Relaxed structures from a DFT study of H on P's site in InP (F-43m)

They can include metastable forms and reference structures, such as a clean host or a free molecule. Learned potentials proposed many of the starting structures, and made any amorphous part.

A periodic cell (HIn27P26, charge +2), relaxed in r2SCAN+rVV10:
54
Lattice="-8.8286 0 8.8286 0 8.8286 8.8286 -8.8286 8.8286 0" pbc="T T T"
In -2.974 2.954 0.021
In -2.933 0.037 2.947
In -2.904 5.84 2.976
In -5.582 8.526 3.245
P -4.407 4.38 4.421
P -10.214 10.319 4.351
P -7.378 7.307 4.454
In -5.883 0.037 5.892
In -8.805 2.955 5.854
In -5.85 5.838 5.929
In -0.02 5.848 5.856
In -11.761 5.915 5.893
In -2.942 8.819 5.889
In -8.814 8.864 5.898
In -11.761 11.76 5.896
In -5.896 11.788 5.93
P -10.309 7.405 7.346
P -7.396 4.42 7.377
P -4.41 7.356 7.367
P -13.307 10.315 7.442
P -7.337 10.294 7.373
P -10.29 13.218 7.367
In -0.286 8.538 8.543
In -2.97 5.847 8.81
In -8.845 5.952 8.815
In -5.886 8.823 8.845
In -11.757 8.864 8.842
In -8.824 11.752 8.832
In -5.941 3.037 8.902
In -5.897 14.662 8.851
P -10.282 4.419 10.263
P -13.206 7.308 10.272
P -7.348 7.353 10.31
P -10.284 10.294 10.319
P -4.409 10.29 10.3
H -16.176 11.148 10.311
P -7.348 13.199 10.307
P -10.315 16.138 10.341
P -13.246 13.253 10.357
In -8.751 3.033 11.71
In -5.852 5.959 11.809
In -8.815 8.823 11.771
In -5.876 11.746 11.778
In -11.725 11.786 11.763
In -8.799 14.662 11.761
P -10.294 7.356 13.246
P -7.358 10.291 13.244
P -16.134 13.253 13.24
P -13.223 10.352 13.264
P -10.298 13.258 13.259
P -13.21 16.239 13.275
P -10.313 10.349 16.171
P -13.224 13.258 16.185
P -16.147 16.14 16.167

A periodic cell (HIn27P26), relaxed in r2SCAN+rVV10:
54
Lattice="-8.8286 0 8.8286 0 8.8286 8.8286 -8.8286 8.8286 0" pbc="T T T"
In -8.735 8.664 0.09
In -5.878 2.965 2.947
In -5.957 8.62 2.866
In -2.892 0.098 2.96
P -10.146 10.448 4.265
P -4.401 4.422 4.424
P -7.402 7.301 4.46
In -8.844 8.912 5.828
In -5.867 0.098 5.936
In -8.826 2.957 5.934
In -11.78 5.922 5.875
In -5.855 5.892 5.914
In -11.761 11.777 5.894
P -10.35 7.476 7.302
P -7.353 10.331 7.336
P -7.395 4.492 7.373
P -4.405 7.398 7.358
P -10.293 13.259 7.361
P -13.389 10.449 7.51
In -11.721 2.954 8.827
In -2.953 5.907 8.812
In -8.879 6.02 8.775
In -11.824 8.914 8.809
In -5.888 8.877 8.824
In -8.824 11.787 8.829
In -6.214 3.055 9.135
P -13.192 7.302 10.248
P -10.281 4.488 10.258
P -7.359 7.411 10.294
H -16.145 8.953 10.336
P -10.316 10.332 10.301
P -4.4 10.334 10.293
P -7.353 13.248 10.302
P -13.266 13.316 10.325
P -10.32 16.154 10.364
In -8.521 3.055 11.443
In -11.741 5.891 11.797
In -5.843 6.019 11.809
In -8.828 8.876 11.766
In -11.83 11.781 11.758
In -8.855 14.656 11.811
P -13.341 10.237 13.139
P -10.296 7.397 13.246
P -16.156 13.317 13.215
P -7.361 10.334 13.255
P -10.343 13.198 13.275
P -13.203 16.311 13.282
In -8.841 5.906 14.7
In -11.771 8.88 14.709
In -14.724 11.78 14.65
P -13.207 13.197 16.139
P -16.12 16.152 16.164
P -10.203 10.242 16.279
In -14.672 14.654 17.627

A periodic cell (HIn27P26, charge -2), relaxed in r2SCAN+rVV10:
54
Lattice="-8.8286 0 8.8286 0 8.8286 8.8286 -8.8286 8.8286 0" pbc="T T T"
In -2.868 0.037 2.905
In -5.886 2.981 2.925
In -8.859 5.961 2.929
In -6.192 9.093 2.947
P -10.169 10.355 4.312
P -4.394 4.428 4.402
P -7.385 7.353 4.461
In -5.872 0.014 5.872
In -2.95 2.915 5.866
In -8.853 3.009 5.864
In -11.765 5.926 5.9
In -5.866 5.921 5.872
In -8.857 8.843 5.9
P -7.386 4.489 7.318
P -10.321 13.232 7.346
P -10.349 7.418 7.41
P -4.395 7.379 7.352
P -7.351 10.335 7.357
P -13.381 10.365 7.445
In -8.856 5.912 8.839
In -2.987 5.862 8.845
In -5.872 8.865 8.819
In -17.427 8.96 8.819
In -8.828 11.801 8.837
In -11.65 2.991 8.876
In -14.683 5.976 8.858
In -11.865 8.877 8.872
In -6.411 2.802 9.002
H -16.205 8.921 10.224
P -13.375 13.178 10.227
P -10.278 16.232 10.203
P -7.346 7.396 10.304
P -10.323 10.34 10.311
P -4.388 10.338 10.289
P -7.361 13.291 10.297
P -10.13 4.351 10.411
P -13.31 7.458 10.413
In -17.066 11.545 11.572
In -11.742 5.898 11.721
In -8.837 8.864 11.771
In -11.862 11.808 11.764
In -14.676 14.743 11.774
P -10.306 7.377 13.243
P -7.357 10.336 13.237
P -10.341 13.279 13.203
P -13.188 16.241 13.217
P -13.257 10.293 13.274
P -16.126 13.273 13.265
In -8.846 5.87 14.676
In -11.746 8.885 14.728
In -14.648 11.834 14.755
P -16.168 16.144 16.107
P -10.237 10.302 16.197
P -13.181 13.283 16.264

A periodic cell (HIn27P26, charge -4), relaxed in r2SCAN+rVV10:
54
Lattice="-8.8286 0 8.8286 0 8.8286 8.8286 -8.8286 8.8286 0" pbc="T T T"
In -11.726 8.841 2.948
P -10.227 10.366 4.329
P -4.447 4.442 4.406
P -7.421 7.338 4.443
In -2.928 2.945 5.818
In -5.942 5.909 5.896
In -8.924 8.807 5.875
In -8.877 2.926 5.954
P -13.292 10.365 7.296
P -7.35 4.39 7.389
P -10.373 7.347 7.415
P -4.443 7.39 7.35
P -7.429 10.313 7.357
P -10.355 13.291 7.353
In -14.694 5.901 8.825
In -11.946 8.828 8.839
In -5.929 8.855 8.823
In -8.909 11.795 8.83
In -11.653 2.924 8.867
In -8.873 5.832 8.852
In -2.968 5.962 8.885
In -14.979 11.576 9.02
In -17.165 9.124 9.181
H -14.401 10.287 10.215
P -13.331 13.275 10.25
P -7.405 7.376 10.31
P -10.408 10.313 10.293
P -4.43 10.305 10.309
P -7.415 13.258 10.3
P -10.249 16.268 10.257
P -10.177 4.313 10.426
P -13.34 7.371 10.389
In -15.218 9.097 11.524
In -17.093 11.49 11.519
In -11.768 5.875 11.703
In -5.915 5.892 11.796
In -8.917 8.849 11.772
In -11.965 11.753 11.779
In -5.925 11.794 11.766
In -8.924 14.735 11.804
P -13.4 10.215 13.214
P -7.397 10.3 13.236
P -10.372 13.169 13.24
P -13.225 16.184 13.231
P -10.367 7.382 13.27
P -16.228 13.289 13.276
In -8.825 5.962 14.747
In -5.884 8.817 14.702
In -11.797 8.973 14.744
In -14.734 11.793 14.696
In -11.798 14.681 14.735
P -13.221 13.177 16.238
P -16.169 16.217 16.209
P -10.18 10.186 16.311

A periodic cell (HIn27P26, charge -3, atomic moments summing to 0.5 μB), relaxed in r2SCAN+rVV10:
54
Lattice="-8.8286 0 8.8286 0 8.8286 8.8286 -8.8286 8.8286 0" pbc="T T T"
P -4.443 4.439 4.428
P -10.297 10.324 4.38
P -7.385 7.331 4.452
In -2.933 2.968 5.866
In -5.933 5.892 5.926
In -14.739 8.826 5.925
In -8.89 8.802 5.868
In -8.867 2.895 5.991
P -4.42 7.384 7.346
P -7.402 10.297 7.338
P -10.29 13.287 7.337
P -7.352 4.38 7.429
P -10.351 7.334 7.372
P -13.265 10.343 7.358
In -11.733 2.924 8.815
In -2.869 6.008 8.836
In -11.845 8.815 8.834
In -5.912 8.844 8.817
In -8.857 11.792 8.824
In -8.881 5.854 8.852
In -14.778 11.73 8.989
In -17.249 9.155 9.337
P -10.321 4.396 10.35
P -13.302 7.364 10.317
P -7.387 7.361 10.298
P -10.343 10.307 10.29
P -4.441 10.302 10.314
P -13.181 13.336 10.261
P -7.394 13.268 10.306
P -10.25 16.268 10.335
H -14.746 10.616 10.423
In -17.476 11.486 11.411
In -15.108 8.946 11.47
In -11.804 5.924 11.756
In -5.899 5.863 11.76
In -8.869 8.842 11.776
In -11.884 11.744 11.784
In -5.917 11.798 11.774
In -8.9 14.715 11.833
In -11.796 17.642 11.806
P -16.248 13.159 13.116
P -13.356 10.173 13.152
P -10.324 7.371 13.263
P -7.38 10.307 13.256
P -10.339 13.159 13.279
P -13.284 16.165 13.269
In -14.743 11.733 14.61
In -11.772 8.948 14.732
In -17.584 14.738 14.681
In -11.81 14.668 14.725
P -13.287 13.165 16.168
P -16.23 16.255 16.249
P -10.2 10.179 16.341
In -14.715 14.73 17.615

A periodic cell (HIn27P26, charge -1, atomic moments summing to 0.5 μB), relaxed in r2SCAN+rVV10:
54
Lattice="-8.8286 0 8.8286 0 8.8286 8.8286 -8.8286 8.8286 0" pbc="T T T"
In -2.882 0.059 2.937
In -5.883 2.957 2.943
In -5.986 8.796 2.851
P -10.142 10.41 4.261
P -4.4 4.408 4.425
P -7.364 7.32 4.44
In -8.828 8.878 5.827
In -5.886 0.057 5.94
In -8.836 2.966 5.929
In -11.774 5.916 5.88
In -5.866 5.889 5.909
In -11.765 11.751 5.889
P -4.404 7.389 7.349
P -10.338 7.453 7.321
P -7.351 10.328 7.334
P -7.376 4.463 7.382
P -10.301 13.243 7.352
P -13.394 10.41 7.511
In -11.72 2.963 8.82
In -2.956 5.9 8.814
In -8.868 5.981 8.788
In -11.83 8.881 8.829
In -5.881 8.869 8.818
In -8.826 11.784 8.827
In -17.536 8.83 8.932
In -6.245 2.98 9.172
P -10.266 4.456 10.283
P -13.218 7.326 10.296
P -7.356 7.405 10.296
H -16.158 9.017 10.324
P -10.319 10.329 10.303
P -4.396 10.329 10.292
P -7.354 13.25 10.3
P -13.273 13.294 10.312
P -10.305 16.169 10.307
In -8.469 2.98 11.423
In -11.745 5.887 11.786
In -5.847 5.986 11.805
In -8.834 8.869 11.771
In -11.823 11.795 11.77
In -8.847 14.705 11.791
P -10.305 7.389 13.248
P -13.303 10.26 13.18
P -16.163 13.298 13.217
P -7.362 10.328 13.259
P -10.322 13.228 13.258
P -13.205 16.29 13.273
In -8.84 5.901 14.697
In -11.773 8.896 14.708
In -14.708 11.795 14.663
P -10.241 10.257 16.239
P -13.22 13.227 16.165
P -16.169 16.161 16.172
In -14.689 14.704 17.638

A periodic cell (HIn27P26, charge +1, atomic moments summing to 0.5 μB), relaxed in r2SCAN+rVV10:
54
Lattice="-8.8286 0 8.8286 0 8.8286 8.8286 -8.8286 8.8286 0" pbc="T T T"
In -5.877 5.894 0.025
In -8.797 5.925 2.943
In -2.975 5.899 2.962
In -0.18 3.142 3.209
P -4.419 4.395 4.427
P -7.332 7.371 4.434
P -10.312 10.248 4.478
In -11.752 5.892 5.889
In -5.872 5.87 5.912
In -0.022 5.904 5.922
In -8.788 8.807 5.94
In -2.939 8.787 5.904
In -11.803 11.786 5.936
In -5.846 11.758 5.954
P -7.376 4.374 7.378
P -10.282 7.334 7.38
P -4.416 7.341 7.388
P -13.244 10.224 7.37
P -7.344 10.3 7.393
P -10.295 13.228 7.386
In -8.771 0.097 8.722
In -8.804 5.884 8.848
In -14.762 11.67 8.801
In -2.957 11.758 8.828
In -11.756 14.72 8.849
In -11.736 8.805 8.86
In -5.883 8.822 8.852
In -8.82 11.769 8.86
H -16.327 10.246 9.358
P -10.301 4.399 10.296
P -13.263 7.388 10.321
P -7.354 7.351 10.323
P -10.296 10.297 10.322
P -4.417 10.302 10.31
P -13.284 13.17 10.299
P -7.35 13.249 10.311
P -10.214 16.258 10.276
In -2.931 8.835 11.741
In -8.827 8.831 11.784
In -14.694 8.927 11.82
In -11.756 11.779 11.795
In -5.896 11.771 11.777
In -14.697 14.714 11.759
P -10.297 7.34 13.245
P -7.356 10.294 13.248
P -10.285 13.28 13.221
P -13.203 16.166 13.214
P -13.191 10.326 13.307
P -16.123 13.259 13.31
In -5.872 8.799 14.661
In -8.845 11.787 14.682
P -10.323 10.327 16.151
P -13.221 13.272 16.212
P -16.15 16.181 16.178

A periodic cell (HIn27P26, charge +2), relaxed in r2SCAN+rVV10:
54
Lattice="-8.8286 0 8.8286 0 8.8286 8.8286 -8.8286 8.8286 0" pbc="T T T"
In -2.936 5.873 2.969
In -0.212 3.118 3.1
In -5.598 8.558 3.25
P -4.431 4.404 4.415
P -7.414 7.339 4.434
P -10.325 10.253 4.425
In -2.941 2.97 5.887
In -5.884 5.883 5.895
In -0.016 5.933 5.943
In -2.899 8.805 5.949
In -8.828 8.851 5.936
In -5.91 11.771 5.926
P -7.429 4.431 7.335
P -13.237 10.263 7.349
P -10.327 7.366 7.353
P -4.432 7.353 7.372
P -7.361 10.301 7.384
P -10.302 13.24 7.376
In -5.675 3.194 8.591
In -8.844 5.941 8.834
In -2.91 5.934 8.826
In -5.895 8.832 8.844
In -8.834 11.776 8.843
In -3.005 11.765 8.803
In -5.938 14.711 8.829
In -8.798 0.147 8.925
In -11.74 8.853 8.855
H -16.734 10.171 9.997
P -10.336 4.421 10.243
P -13.233 7.335 10.271
P -7.37 7.363 10.307
P -10.29 10.302 10.319
P -4.435 10.305 10.303
P -7.369 13.238 10.31
P -13.227 13.265 10.344
P -10.279 16.241 10.316
In -8.857 14.702 11.741
In -5.912 5.917 11.776
In -8.829 8.832 11.784
In -2.998 8.82 11.763
In -11.745 11.767 11.773
In -5.904 11.77 11.771
P -7.373 10.307 13.244
P -10.322 13.267 13.245
P -10.299 7.355 13.25
P -13.201 10.335 13.306
P -16.177 13.248 13.264
P -13.272 16.187 13.257
In -5.928 8.831 14.702
In -8.871 11.762 14.678
In -11.799 14.728 14.715
P -10.296 10.327 16.213
P -13.274 13.269 16.186
P -16.205 16.261 16.258

A periodic cell (HIn27P26, charge +2), relaxed in r2SCAN+rVV10:
54
Lattice="-8.8286 0 8.8286 0 8.8286 8.8286 -8.8286 8.8286 0" pbc="T T T"
In -5.876 5.853 0.041
In -8.799 5.847 2.97
In -3 5.916 2.956
In -0.197 3.128 3.169
P -4.425 4.392 4.418
P -7.37 7.388 4.386
P -10.31 10.232 4.443
In -5.882 5.921 5.844
In -3.004 8.79 5.833
In -2.942 2.947 5.888
In -11.772 5.878 5.9
In -8.813 8.796 5.934
In -5.862 11.733 5.93
In -8.847 14.688 5.88
P -7.397 4.42 7.332
P -10.311 7.335 7.377
P -4.422 7.336 7.371
P -13.231 10.241 7.352
P -7.358 10.284 7.375
P -10.296 13.218 7.373
In -0.287 8.544 8.549
In -5.646 3.176 8.603
In -8.828 5.9 8.847
In -5.895 8.815 8.832
In -2.98 11.748 8.838
In -8.825 11.754 8.842
In -11.774 14.699 8.827
In -11.754 8.806 8.867
P -10.326 4.409 10.279
P -7.361 7.348 10.306
P -13.304 7.4 10.31
P -10.295 10.285 10.308
P -4.435 10.285 10.301
P -7.361 13.22 10.309
P -13.218 13.235 10.364
P -10.309 16.151 10.359
H -15.87 10.063 10.774
In -14.819 8.936 11.711
In -5.896 5.917 11.774
In -8.838 8.813 11.769
In -2.993 8.833 11.767
In -11.74 11.731 11.802
In -5.894 11.762 11.773
P -10.3 7.335 13.24
P -13.279 10.294 13.218
P -7.368 10.284 13.228
P -16.131 13.228 13.273
P -10.306 13.239 13.257
P -13.24 16.171 13.259
In -5.907 8.832 14.674
In -8.828 11.748 14.68
P -10.352 10.312 16.139
P -13.241 13.24 16.199
P -16.145 16.144 16.176

A periodic cell (HIn27P26, charge +1, atomic moments summing to 0.5 μB), relaxed in r2SCAN+rVV10:
54
Lattice="-8.8286 0 8.8286 0 8.8286 8.8286 -8.8286 8.8286 0" pbc="T T T"
In -2.937 2.936 0.025
In -5.831 5.827 0.041
In -5.971 8.811 2.864
In -2.923 0.04 2.963
In -5.869 2.927 2.957
In -8.786 5.826 2.998
In -2.934 5.883 2.982
P -4.395 4.384 4.431
P -7.35 7.322 4.445
P -10.198 10.33 4.358
In -5.868 0.041 5.907
In -8.801 2.938 5.89
In -11.751 5.891 5.906
In -5.842 5.884 5.893
In -8.801 8.83 5.884
In -2.97 8.82 5.856
In -5.851 11.742 5.899
In -11.753 11.763 5.906
In -8.831 14.684 5.875
P -7.379 4.448 7.355
P -10.309 7.401 7.351
P -4.396 7.354 7.377
P -7.338 10.291 7.366
P -10.276 13.221 7.379
P -13.302 10.331 7.461
In -0.215 8.53 8.613
In -8.841 5.941 8.815
In -5.882 8.824 8.84
In -8.808 11.75 8.846
In -11.778 14.687 8.824
In -5.954 3.072 8.909
In -11.775 8.833 8.858
H -16.241 11.357 10.228
P -10.298 4.442 10.276
P -13.216 7.326 10.307
P -7.342 7.352 10.313
P -10.287 10.292 10.317
P -4.402 10.287 10.307
P -7.339 13.212 10.317
P -13.223 13.253 10.366
P -10.299 16.125 10.376
In -8.746 3.065 11.705
In -8.815 8.824 11.774
In -11.755 11.742 11.803
In -14.672 14.781 11.811
P -13.274 10.273 13.208
P -10.278 7.352 13.258
P -7.349 10.288 13.253
P -10.302 13.218 13.275
P -16.117 13.251 13.259
P -13.199 16.231 13.289
P -10.294 10.301 16.188
P -13.21 13.218 16.183
P -16.112 16.124 16.185

A periodic cell (HIn27P26), relaxed in r2SCAN+rVV10:
54
Lattice="-8.8286 0 8.8286 0 8.8286 8.8286 -8.8286 8.8286 0" pbc="T T T"
In -8.748 11.692 3.017
In -5.895 8.893 3.146
P -4.392 4.384 4.342
P -7.358 7.283 4.436
P -10.286 10.208 4.381
In -2.934 2.937 5.833
In -5.832 5.832 5.866
In -8.824 8.764 5.899
P -13.265 10.241 7.25
P -7.398 4.387 7.251
P -10.339 7.313 7.34
P -4.385 7.318 7.333
P -7.339 10.272 7.315
P -10.273 13.209 7.306
In -8.519 0.376 8.736
In -6.234 2.622 8.69
In -8.831 5.842 8.769
In -14.724 5.938 8.786
In -11.806 8.828 8.784
In -5.872 8.804 8.782
In -8.808 11.748 8.786
In -11.74 14.678 8.802
P -13.39 13.05 10.115
P -10.145 16.311 10.131
P -7.357 7.322 10.231
P -10.303 10.277 10.238
P -4.397 10.291 10.23
P -7.342 13.243 10.236
P -10.227 4.33 10.297
P -13.325 7.444 10.314
In -5.866 5.804 11.635
In -2.896 8.794 11.639
H -15.939 10.22 11.559
In -11.774 5.893 11.707
In -8.82 8.814 11.699
In -11.82 11.765 11.667
In -5.883 11.759 11.697
In -8.824 14.763 11.664
P -10.334 13.273 13.088
P -13.21 16.124 13.079
P -10.275 7.326 13.181
P -7.355 10.287 13.16
P -16.113 13.221 13.229
P -13.137 10.312 13.309
In -5.849 8.764 14.554
In -8.878 11.804 14.56
In -11.773 14.708 14.626
In -8.813 5.885 14.675
In -11.702 8.771 14.716
In -14.657 11.77 14.733
P -10.281 10.332 16.094
P -16.159 16.216 16.102
P -13.215 13.285 16.181
In -11.741 11.771 17.599

A periodic cell (HIn27P26), relaxed in r2SCAN+rVV10:
54
Lattice="-8.8286 0 8.8286 0 8.8286 8.8286 -8.8286 8.8286 0" pbc="T T T"
In -2.924 5.855 2.941
In -5.789 8.833 3.221
P -4.389 4.359 4.404
P -10.258 10.202 4.354
P -7.343 7.277 4.479
In -11.7 11.742 5.834
In -5.834 5.824 5.902
In -8.835 8.769 5.911
In -2.85 8.735 5.97
P -7.412 4.395 7.312
P -13.227 10.234 7.31
P -7.343 10.256 7.344
P -10.341 7.321 7.371
P -4.388 7.288 7.391
P -10.267 13.191 7.357
In -5.906 2.93 8.682
In -8.868 5.852 8.835
In -14.755 5.954 8.844
In -5.876 8.799 8.821
In -8.792 11.732 8.829
In -11.778 8.813 8.861
In -11.717 14.675 8.85
In -8.7 0.392 8.992
P -10.262 4.324 10.32
P -7.354 7.31 10.275
P -10.277 10.268 10.303
P -4.41 10.277 10.28
P -13.277 13.132 10.284
P -7.35 13.23 10.297
P -10.23 16.242 10.258
P -13.286 7.404 10.364
In -17.497 11.43 11.528
H -15.726 10.17 11.598
In -5.882 11.747 11.749
In -8.822 14.732 11.744
In -11.794 17.595 11.743
In -8.809 8.787 11.761
In -11.755 11.725 11.78
In -14.751 14.631 11.75
P -10.266 7.305 13.244
P -7.359 10.281 13.222
P -16.226 13.11 13.157
P -10.318 13.268 13.201
P -13.28 16.123 13.202
P -13.091 10.292 13.404
In -8.877 11.758 14.646
In -5.913 8.774 14.681
In -14.712 11.773 14.71
In -17.616 14.677 14.715
In -11.805 14.699 14.704
P -10.307 10.327 16.177
P -13.295 13.283 16.203
P -16.243 16.275 16.247
In -11.8 11.797 17.626

A periodic cell (HIn27P26, charge -1, atomic moments summing to 0.5 μB), relaxed in r2SCAN+rVV10:
54
Lattice="-8.8286 0 8.8286 0 8.8286 8.8286 -8.8286 8.8286 0" pbc="T T T"
In -2.918 0.05 2.872
In -6.054 8.914 2.978
P -4.45 4.457 4.378
P -7.43 7.344 4.435
P -10.296 10.361 4.364
In -2.993 2.995 5.867
In -5.903 5.921 5.878
In -0.052 5.956 5.903
In -8.888 8.861 5.873
P -7.455 4.475 7.283
P -10.389 7.408 7.337
P -7.401 10.334 7.34
P -13.356 10.35 7.329
P -4.443 7.388 7.358
P -10.349 13.277 7.356
In -6.361 2.735 8.815
In -11.739 2.976 8.806
In -8.897 5.936 8.79
In -11.873 8.89 8.799
In -5.924 8.874 8.812
In -8.871 11.806 8.817
In -2.995 5.914 8.857
In -17.279 9.178 8.888
P -13.455 13.137 10.185
P -10.219 16.339 10.188
P -10.277 4.426 10.322
P -13.338 7.445 10.313
P -7.407 7.393 10.271
P -10.367 10.333 10.272
P -4.437 10.35 10.267
P -7.395 13.296 10.265
H -16.003 10.399 11.578
In -11.813 5.944 11.733
In -5.921 5.894 11.717
In -8.879 8.874 11.742
In -17.495 11.791 11.748
In -11.91 11.793 11.717
In -5.929 11.82 11.732
In -8.903 14.783 11.713
P -10.397 13.276 13.143
P -13.238 16.212 13.139
P -10.34 7.394 13.225
P -7.397 10.342 13.201
P -13.266 10.292 13.273
P -16.182 13.327 13.297
In -5.892 8.834 14.623
In -8.924 11.832 14.638
In -11.763 8.876 14.745
In -14.717 11.804 14.715
In -11.818 14.749 14.665
P -16.184 16.235 16.134
P -10.263 10.319 16.191
P -13.24 13.274 16.187
In -14.737 14.772 17.617

A periodic cell (HIn27P26, charge -2), relaxed in r2SCAN+rVV10:
54
Lattice="-8.8286 0 8.8286 0 8.8286 8.8286 -8.8286 8.8286 0" pbc="T T T"
In -6.27 8.822 2.671
In -2.878 0.013 2.864
P -10.203 10.393 4.238
P -4.422 4.416 4.347
P -7.434 7.289 4.375
In -2.965 2.929 5.823
In -5.874 5.92 5.818
In -8.874 8.846 5.782
P -7.425 4.501 7.249
P -10.389 7.425 7.279
P -4.401 7.354 7.321
P -7.383 10.284 7.292
P -10.335 13.228 7.321
P -13.406 10.4 7.381
In -8.896 5.958 8.736
In -11.665 2.907 8.786
In -2.987 5.856 8.834
In -5.895 8.833 8.771
In -11.895 8.874 8.765
In -8.857 11.752 8.78
In -6.426 2.89 8.971
In -17.128 8.969 9.144
P -7.375 7.364 10.249
P -10.353 10.286 10.249
P -4.407 10.302 10.244
P -13.391 13.155 10.224
P -7.382 13.233 10.239
P -10.259 16.201 10.211
P -10.254 4.437 10.277
P -13.3 7.362 10.261
In -17.317 11.835 11.546
In -11.784 5.917 11.708
In -5.871 5.913 11.743
In -8.858 8.832 11.725
H -15.823 10.549 11.653
In -11.922 11.693 11.735
In -5.905 11.773 11.707
In -8.923 14.664 11.734
P -10.319 7.362 13.217
P -13.322 10.121 13.173
P -7.374 10.3 13.192
P -10.389 13.152 13.18
P -13.203 16.225 13.181
P -16.153 13.323 13.278
In -14.689 11.714 14.614
In -8.852 5.925 14.718
In -5.882 8.827 14.674
In -11.712 8.906 14.74
In -8.879 11.75 14.7
In -11.796 14.686 14.656
P -13.205 13.157 16.137
P -16.154 16.171 16.141
P -10.12 10.188 16.297
In -14.685 14.674 17.568

A periodic cell (HIn64P63, charge +1, atomic moments summing to 0.5 μB), relaxed in r2SCAN+rVV10:
128
Lattice="-11.7714 0 11.7714 0 11.7714 11.7714 -11.7714 11.7714 0" pbc="T T T"
In -8.83 5.891 2.939
In -2.963 5.893 2.948
In -11.743 8.865 2.932
In -5.911 8.848 2.952
In -0.168 3.121 3.186
P -4.42 4.407 4.416
P -7.361 7.354 4.418
P -10.277 10.33 4.409
P -13.258 13.199 4.456
In -2.973 2.955 5.921
In -11.764 5.907 5.859
In -5.894 5.886 5.893
In -0.016 5.91 5.921
In -14.702 8.836 5.874
In -8.818 8.833 5.893
In -2.951 8.819 5.883
In -11.738 11.75 5.923
In -5.869 11.752 5.911
In -8.794 14.7 5.937
P -7.365 4.4 7.358
P -10.299 7.35 7.362
P -4.419 7.351 7.362
P -13.24 10.294 7.367
P -7.351 10.292 7.378
P -16.203 13.227 7.374
P -10.295 13.247 7.38
P -13.25 16.187 7.374
In -5.907 2.944 8.844
In -8.826 5.872 8.834
In -2.959 5.892 8.848
In -11.766 8.823 8.836
In -5.885 8.812 8.847
In -0.015 8.83 8.822
In -14.707 11.768 8.839
In -8.822 11.768 8.843
In -2.963 11.755 8.804
In -11.772 14.719 8.844
In -8.826 17.668 8.842
P -10.334 4.385 10.3
P -13.244 7.349 10.302
P -7.368 7.338 10.314
P -16.183 10.29 10.3
P -10.303 10.299 10.305
P -4.413 10.3 10.305
P -19.142 13.179 10.3
P -13.242 13.242 10.305
P -7.356 13.251 10.302
P -16.196 16.169 10.311
P -10.297 16.193 10.302
P -13.239 19.131 10.304
In -11.707 0.103 11.634
In -8.902 2.837 11.71
In -17.662 5.894 11.769
In -11.762 5.899 11.769
In -20.59 8.839 11.783
In -14.712 8.825 11.774
In -8.829 8.833 11.77
In -2.898 8.873 11.772
In -17.643 11.745 11.792
In -11.771 11.772 11.775
In -5.895 11.77 11.765
In -14.71 14.711 11.778
In -8.831 14.718 11.772
In -2.972 14.703 11.754
In -17.687 17.621 11.779
In -11.766 17.662 11.774
H -22.209 13.239 12.213
P -13.235 4.392 13.225
P -16.198 7.365 13.247
P -10.304 7.361 13.244
P -13.246 10.298 13.241
P -7.357 10.298 13.242
P -16.187 13.241 13.245
P -10.301 13.244 13.239
P -4.428 13.248 13.238
P -19.212 16.087 13.236
P -13.239 16.189 13.238
P -7.359 16.194 13.236
P -16.177 19.132 13.222
P -10.295 19.138 13.239
P -13.136 22.178 13.209
P -19.17 10.346 13.268
In -8.824 5.892 14.69
In -11.779 8.833 14.714
In -5.876 8.829 14.701
In -14.715 11.771 14.715
In -8.833 11.772 14.705
In -2.941 11.778 14.674
In -20.63 11.901 14.723
In -17.649 14.71 14.725
In -11.77 14.717 14.707
In -5.901 14.72 14.71
In -14.701 17.673 14.703
P -13.243 7.346 16.181
P -16.185 10.296 16.186
P -10.302 10.297 16.176
P -13.241 13.242 16.176
P -7.362 13.243 16.176
P -19.092 13.258 16.23
P -22.021 16.205 16.234
P -16.179 16.202 16.168
P -10.299 16.188 16.176
P -19.12 19.117 16.165
P -13.228 19.16 16.159
P -16.163 22.075 16.16
In -8.828 8.82 17.629
In -11.775 11.77 17.645
In -5.877 11.772 17.625
In -14.718 14.715 17.636
In -8.836 14.713 17.645
In -17.648 17.662 17.65
P -13.246 10.296 19.115
P -10.305 13.24 19.118
P -16.182 13.254 19.126
P -19.114 16.208 19.145
P -13.253 16.211 19.088
P -22.06 19.138 19.134
P -16.176 19.137 19.114
P -19.108 22.053 19.088
In -8.821 11.741 20.541
In -11.799 14.73 20.545
In -17.652 14.717 20.604
In -14.712 17.664 20.586
In -17.65 20.6 20.589
P -13.281 13.273 22.015
P -22.047 22.064 22.044
P -16.184 16.203 22.068
P -19.124 19.147 22.073
